Relaxed structures: MnCo

Hydrostatic pressure was applied to MnCo. The atoms and the lattice relaxed at each pressure.

MnCo (Pmma), relaxed in optB86b-vdW (VASP):
{"group": "Pmma", "cell": {"a": 3.899, "b": 2.422, "c": 4.293}, "sites": [["Co", "2f", 0.25, 0.5, 0.3365], ["Mn", "2e", 0.25, 0, 0.8374]]}

MnCo (Pmma), relaxed in SOGGA (VASP):
{"group": "Pmma", "cell": {"a": 3.871, "b": 2.405, "c": 4.256}, "sites": [["Co", "2f", 0.25, 0.5, 0.3361], ["Mn", "2e", 0.25, 0, 0.8366]]}

MnCo (Pmma), relaxed in HSE12 (our DFT code):
{"group": "Pmma", "cell": {"a": 3.86, "b": 2.371, "c": 4.269}, "sites": [["Co", "2f", 0.25, 0.5, 0.3397], ["Mn", "2e", 0.25, 0, 0.8425]]}

MnCo (Pmma), at 2 GPa, relaxed in r2SCAN (our DFT code):
{"group": "Pmma", "cell": {"a": 3.883, "b": 2.407, "c": 4.277}, "sites": [["Co", "2f", 0.25, 0.5, 0.3371], ["Mn", "2e", 0.25, 0, 0.8379]]}

MnCo (Pmma), at 2 GPa, relaxed in PBEsol (our DFT code):
{"group": "Pmma", "cell": {"a": 3.874, "b": 2.407, "c": 4.26}, "sites": [["Co", "2f", 0.25, 0.5, 0.3359], ["Mn", "2e", 0.25, 0, 0.8368]]}

MnCo (Pmma), at 2 GPa, relaxed in SOGGA (VASP):
{"group": "Pmma", "cell": {"a": 3.864, "b": 2.4, "c": 4.247}, "sites": [["Co", "2f", 0.25, 0.5, 0.3362], ["Mn", "2e", 0.25, 0, 0.8366]]}

MnCo (Pmma), at 2 GPa, relaxed in HSE06 (our DFT code):
{"group": "Pmma", "cell": {"a": 3.855, "b": 2.379, "c": 4.268}, "sites": [["Co", "2f", 0.25, 0.5, 0.3386], ["Mn", "2e", 0.25, 0, 0.8407]]}

MnCo (Pmma), at 2 GPa, relaxed in HSE12 (our DFT code):
{"group": "Pmma", "cell": {"a": 3.852, "b": 2.367, "c": 4.26}, "sites": [["Co", "2f", 0.25, 0.5, 0.3397], ["Mn", "2e", 0.25, 0, 0.8423]]}

MnCo (Pmma), at 4 GPa, relaxed in r2SCAN (our DFT code):
{"group": "Pmma", "cell": {"a": 3.876, "b": 2.402, "c": 4.268}, "sites": [["Co", "2f", 0.25, 0.5, 0.3371], ["Mn", "2e", 0.25, 0, 0.8378]]}

MnCo (Pmma), at 4 GPa, relaxed in PBEsol (our DFT code):
{"group": "Pmma", "cell": {"a": 3.866, "b": 2.402, "c": 4.251}, "sites": [["Co", "2f", 0.25, 0.5, 0.336], ["Mn", "2e", 0.25, 0, 0.8368]]}

MnCo (Pmma), at 4 GPa, relaxed in SOGGA (VASP):
{"group": "Pmma", "cell": {"a": 3.856, "b": 2.395, "c": 4.238}, "sites": [["Co", "2f", 0.25, 0.5, 0.3362], ["Mn", "2e", 0.25, 0, 0.8365]]}

MnCo (Pmma), at 4 GPa, relaxed in HSE06 (our DFT code):
{"group": "Pmma", "cell": {"a": 3.848, "b": 2.374, "c": 4.259}, "sites": [["Co", "2f", 0.25, 0.5, 0.3387], ["Mn", "2e", 0.25, 0, 0.8405]]}

MnCo (Pmma), at 4 GPa, relaxed in HSE12 (our DFT code):
{"group": "Pmma", "cell": {"a": 3.844, "b": 2.362, "c": 4.251}, "sites": [["Co", "2f", 0.25, 0.5, 0.3397], ["Mn", "2e", 0.25, 0, 0.8422]]}

MnCo (Pmma), at 8 GPa, relaxed in r2SCAN (our DFT code):
{"group": "Pmma", "cell": {"a": 3.861, "b": 2.393, "c": 4.251}, "sites": [["Co", "2f", 0.25, 0.5, 0.3372], ["Mn", "2e", 0.25, 0, 0.8377]]}

MnCo (Pmma), at 8 GPa, relaxed in PBEsol (our DFT code):
{"group": "Pmma", "cell": {"a": 3.852, "b": 2.393, "c": 4.234}, "sites": [["Co", "2f", 0.25, 0.5, 0.3361], ["Mn", "2e", 0.25, 0, 0.8367]]}

MnCo (Pmma), at 8 GPa, relaxed in optB86b-vdW (VASP):
{"group": "Pmma", "cell": {"a": 3.868, "b": 2.401, "c": 4.256}, "sites": [["Co", "2f", 0.25, 0.5, 0.3367], ["Mn", "2e", 0.25, 0, 0.8372]]}

MnCo (Pmma), at 8 GPa, relaxed in SOGGA (VASP):
{"group": "Pmma", "cell": {"a": 3.842, "b": 2.386, "c": 4.221}, "sites": [["Co", "2f", 0.25, 0.5, 0.3363], ["Mn", "2e", 0.25, 0, 0.8365]]}

MnCo (Pmma), at 8 GPa, relaxed in HSE06 (our DFT code):
{"group": "Pmma", "cell": {"a": 3.834, "b": 2.365, "c": 4.242}, "sites": [["Co", "2f", 0.25, 0.5, 0.3387], ["Mn", "2e", 0.25, 0, 0.8403]]}

MnCo (Pmma), at 8 GPa, relaxed in HSE12 (our DFT code):
{"group": "Pmma", "cell": {"a": 3.83, "b": 2.354, "c": 4.234}, "sites": [["Co", "2f", 0.25, 0.5, 0.3397], ["Mn", "2e", 0.25, 0, 0.8419]]}
